Magnetic moments of CdMnSi2O6 (C2/c)

The starting structure is that of MgCoGe2O6 (C2/c), with Mg replaced by Mn, Co replaced by Cd, and Ge replaced by Si.

VASP relaxed the atoms and the lattice in PBE+U, with PBE PAW potentials (O, Si, Mn_pv, Cd), a 520 eV cutoff, Gaussian smearing of 0.05 eV, U = 3.9 eV on Mn d and 3×3×5 k-points along the computed cell's own vectors. r2SCAN was run once at that geometry, with no U, from the same starting spins. The spins are collinear and spin–orbit coupling is left out, so no moment has an orbital part. An atom's moment is the part within a sphere round it, so the atoms' moments needn't add up to the cell's. In a test, such moments on V to Ni lay typically 0.2 to 0.4 μB from measured ordered moments. In a test, a search of spin orders like the one below ended with antiparallel spins for three in four known antiferromagnets, and with parallel ones for seven in eight ferromagnets.

Computing times, on virtual CPUs of a shared Intel Xeon server
Method | k-points | Work | Runs | Total CPU time
PBE+U (VASP) | 3×3×5 | 1 cell of 20 atoms, relaxed | 3 | 30 min
r2SCAN (VASP) | 3×3×5 | 1 cell of 20 atoms, fixed geometry | 1 | 19 min
A total includes any relaxation, mostly from another method's geometry, and further runs for band edges, spin states, other properties or references, whose cells and meshes can differ.

The atoms moved far, or the cell changed much in shape, as it relaxed. So its bonds may not be those of the starting structure. The PBE+U formation energy is against the pure elements, each relaxed by the same method but with no U on Mn. It includes the fitted corrections of Wang et al. (2021) that the Materials Project uses: −0.687 eV for each O and −1.668 eV for each Mn. In a test on known compounds, such values lay typically 0.05 eV per atom from measured enthalpies, and over 0.18 in one case of ten. It doesn't show whether the crystal is stable against other compounds.

The crystal is monoclinic, C2/c (No. 15), with a = 10.274 Å, b = 9.750 Å, c = 5.513 Å, β = 110.2°. These and the sites are of the conventional cell, and the computed one has 20 atoms.

Element | Site | Position | Spin moment in PBE+U (μB) | Spin moment in r2SCAN (μB)
O | 8f | 0.3446, 0.0098, 0.5571 | 0.01 | 0.01
O | 8f | 0.1226, 0.2727, 0.1291 | 0.01 | 0.02
O | 8f | 0.1263, 0.0937, 0.6761 | 0.02 | 0.04
Si | 8f | 0.2035, 0.4171, 0.2146 | 0.01 | 0.01
Mn | 4e | 0, 0.7439, 1/4 | 4.61 | 4.53
Cd | 4e | 0, 0.1046, 1/4 | 0.00 | 0.00

Net spin moment of the 20-atom cell: PBE+U gives 10.00 μB, r2SCAN gives 10.00 μB
Formation energy: PBE+U gives −2.642 eV/atom
Volume: PBE+U gives 12.96 Å³ per atom

In PBE+U the state given has parallel spins, and a gap at the computed k-points. Its spins started with sizes of 5 μB on Mn. The crystal was first relaxed from a start with parallel spins, and one other pattern of signs was then tried at that geometry. The first state is the one given. The other had antiparallel spins that cancel, and lay within 1 meV per atom of Mn of it, above or below. So small a difference leaves the true order open. The relaxation kept the symmetry of the atoms and their starting spins. Any distortions of under 0.02 Å were then averaged out.